Relaxed structures: CaMg5Se6

One point defect at a time was put into CaMg5Se6: Mg vacancy (site 1 of 3); Mg vacancy (site 2 of 3); Se vacancy (site 1 of 2). The perfect cell has 36 atoms. Its lattice was held, and the atoms relaxed.

A neutral Mg vacancy (site 1 of 3) in CaMg5Se6 (C2/m), 36-atom cell, relaxed in r2SCAN:
{"group": "C2/m", "cell": {"a": 13.024, "b": 11.792, "c": 11.106, "beta": 115.2}, "sites": [["Ca", "2b", 0, 0.5, 0], ["Ca", "4i", 0.1718, 0, 0.3362], ["Mg", "4g", 0, 0.1675, 0], ["Mg", "4h", 0, 0.1684, 0.5], ["Mg", "4i", 0.1679, 0, 0.8345], ["Mg", "8j", 0.1619, 0.3352, 0.3357], ["Mg", "8j", 0.1644, 0.3356, 0.8272], ["Se", "4i", 0.0008, 0.5, 0.7418], ["Se", "4i", 0.1662, 0, 0.593], ["Se", "4i", 0.1671, 0, 0.0744], ["Se", "8j", 0.0051, 0.1712, 0.7552], ["Se", "8j", 0.1666, 0.3196, 0.5823], ["Se", "8j", 0.1713, 0.3266, 0.0861]]}

A neutral Mg vacancy (site 1 of 3) in CaMg5Se6 (C2/m), 36-atom cell, relaxed in PBEsol:
{"group": "C2/m", "cell": {"a": 12.954, "b": 11.725, "c": 11.046, "beta": 115.22}, "sites": [["Ca", "2b", 0, 0.5, 0], ["Ca", "4i", 0.1724, 0, 0.3365], ["Mg", "4g", 0, 0.1672, 0], ["Mg", "4h", 0, 0.1672, 0.5], ["Mg", "4i", 0.1679, 0, 0.8344], ["Mg", "8j", 0.1625, 0.3347, 0.3355], ["Mg", "8j", 0.1641, 0.3362, 0.8274], ["Se", "4i", 0.0001, 0.5, 0.7402], ["Se", "4i", 0.1664, 0, 0.5927], ["Se", "4i", 0.167, 0, 0.0747], ["Se", "8j", 0.0049, 0.1707, 0.7551], ["Se", "8j", 0.166, 0.32, 0.5824], ["Se", "8j", 0.1714, 0.3267, 0.0857]]}

A neutral Mg vacancy (site 2 of 3) in CaMg5Se6 (C2/m), 36-atom cell, relaxed in r2SCAN:
35
Lattice="-1.1361 -5.8959 -6.412 -1.1361 5.8959 -6.412 9.0692 0 -6.4097" pbc="T T T"
Mg 2.282 -0.04 -15.992
Mg 5.664 1.947 -16.028
Se 6.874 0.014 -14.466
Se 6.75 3.859 -14.47
Se 6.753 -3.877 -14.431
Mg 4.494 -3.891 -12.818
Mg 7.923 -1.972 -12.829
Ca 4.473 -0.037 -12.818
Mg 1.13 1.905 -12.823
Mg 4.541 3.924 -12.815
Se 5.59 -5.881 -11.178
Se 5.714 -2.037 -11.174
Se 5.711 2.019 -11.213
Se 2.31 3.86 -11.21
Se 2.353 -3.894 -11.132
Se 2.201 0.065 -11.076
Mg -0.023 -0.04 -9.655
Mg 3.364 -1.946 -9.634
Mg 6.8 0.017 -9.616
Mg 3.374 1.985 -9.569
Mg 6.8 3.914 -9.616
Mg 0.031 3.95 -9.6
Se 4.627 -0.007 -8.066
Se 1.042 2.002 -8.103
Se 4.566 3.844 -8.114
Se 4.491 -3.844 -8.041
Se 1.086 -2.035 -8.024
Ca 2.266 0.062 -6.411
Mg -1.099 2.004 -6.417
Ca -1.078 5.859 -6.417
Se 0.04 -3.844 -4.782
Se -0.096 -0.007 -4.757
Se -0.035 3.844 -4.708
Mg 1.157 1.985 -3.253
Se 2.33 0.065 -1.746

A neutral Mg vacancy (site 2 of 3) in CaMg5Se6 (C2/m), 36-atom cell, relaxed in PBEsol:
35
Lattice="-1.1293 -5.8624 -6.3776 -1.1293 5.8624 -6.3776 9.0197 0 -6.3762" pbc="T T T"
Mg 5.634 1.929 -15.943
Se 6.719 -3.859 -14.354
Se 6.837 0.017 -14.382
Se 6.716 3.841 -14.395
Mg 4.469 -3.869 -12.751
Mg 7.879 -1.961 -12.762
Ca 4.448 -0.038 -12.755
Mg 1.124 1.897 -12.755
Mg 4.518 3.901 -12.746
Se 5.679 2.003 -11.155
Se 2.294 3.838 -11.152
Se 5.561 -5.846 -11.126
Se 2.334 -3.869 -11.078
Se 5.682 -2.021 -11.113
Se 2.188 0.054 -11.034
Mg 3.347 -1.928 -9.583
Mg -0.017 -0.03 -9.594
Mg 6.764 0.019 -9.565
Mg 6.764 3.902 -9.565
Mg 3.36 1.958 -9.529
Mg 0.031 3.934 -9.549
Mg 3.395 5.832 -9.538
Se 1.044 1.994 -8.054
Se 4.533 3.824 -8.072
Se 4.471 -3.821 -8.002
Se 1.084 -2.024 -7.98
Se 4.6 -0.009 -8.019
Ca 2.254 0.063 -6.377
Mg -1.091 1.994 -6.38
Ca -1.07 5.825 -6.377
Se 0.036 -3.821 -4.752
Se -0.092 -0.009 -4.735
Se -0.026 3.824 -4.683
Mg 1.148 1.958 -3.225
Se 2.32 0.054 -1.721

A neutral Se vacancy (site 1 of 2) in CaMg5Se6 (C2/m), 36-atom cell, relaxed in r2SCAN:
35
Lattice="-1.1361 -5.8959 -6.412 -1.1361 5.8959 -6.412 9.0692 0 -6.4097" pbc="T T T"
Se 4.45 0 -17.568
Mg 5.71 -1.902 -16.008
Mg 2.265 0 -16.028
Mg 5.71 1.902 -16.008
Se 6.75 -3.839 -14.462
Se 6.75 3.839 -14.462
Mg 7.918 -1.938 -12.855
Ca 4.594 0 -12.868
Mg 7.918 1.938 -12.855
Mg 4.535 -3.908 -12.824
Mg 1.139 -1.951 -12.8
Mg 1.139 1.951 -12.8
Mg 4.535 3.908 -12.824
Se 2.313 -3.852 -11.186
Se -1.097 -2.025 -11.171
Se 5.731 -2.039 -11.199
Se 2.181 0 -11.15
Se -1.097 2.025 -11.171
Se 5.731 2.039 -11.199
Se 2.313 3.852 -11.186
Mg -0.004 -3.927 -9.62
Mg 3.401 -1.942 -9.637
Mg 6.793 0 -9.632
Mg 3.401 1.942 -9.637
Mg -0.004 3.927 -9.62
Mg -0.168 0 -9.507
Se 4.495 -3.858 -8.058
Se 4.623 0 -8.078
Se 4.495 3.858 -8.058
Se 1.063 -2.033 -8.038
Se 1.063 2.033 -8.038
Ca 2.273 0 -6.412
Se -0.088 0 -4.753
Se 2.35 0 -1.673
Ca -0.001 0 -0.011

A neutral Se vacancy (site 1 of 2) in CaMg5Se6 (C2/m), 36-atom cell, relaxed in PBEsol:
35
Lattice="-1.1293 -5.8624 -6.3776 -1.1293 5.8624 -6.3776 9.0197 0 -6.3762" pbc="T T T"
Mg 5.688 -1.866 -15.909
Mg 5.688 1.866 -15.909
Se 6.717 -3.82 -14.391
Se 6.717 3.82 -14.391
Mg 4.512 -3.885 -12.755
Mg 7.871 -1.923 -12.792
Ca 4.555 0 -12.779
Mg 7.871 1.923 -12.792
Mg 4.512 3.885 -12.755
Mg 1.132 -1.942 -12.736
Mg 1.132 1.942 -12.736
Se 2.301 -3.833 -11.124
Se 5.7 -2.03 -11.131
Se 2.158 0 -11.088
Se 5.7 2.03 -11.131
Se 2.301 3.833 -11.124
Mg 3.384 -1.924 -9.582
Mg 6.758 0 -9.58
Mg 3.384 1.924 -9.582
Mg -0.175 0 -9.456
Se 4.474 -3.842 -8.016
Se 1.064 -2.02 -7.999
Se 4.599 0 -8.028
Se 1.064 2.02 -7.999
Se 4.474 3.842 -8.016
Ca 2.264 0 -6.378
Se 0.036 -3.846 -4.741
Se -0.085 0 -4.736
Se 6.687 0 -4.731
Se 0.036 3.846 -4.741
Mg 1.127 -1.95 -3.195
Mg 4.513 0 -3.191
Mg 1.127 1.95 -3.195
Se 2.335 0 -1.664
Ca 0.001 0 -0.015
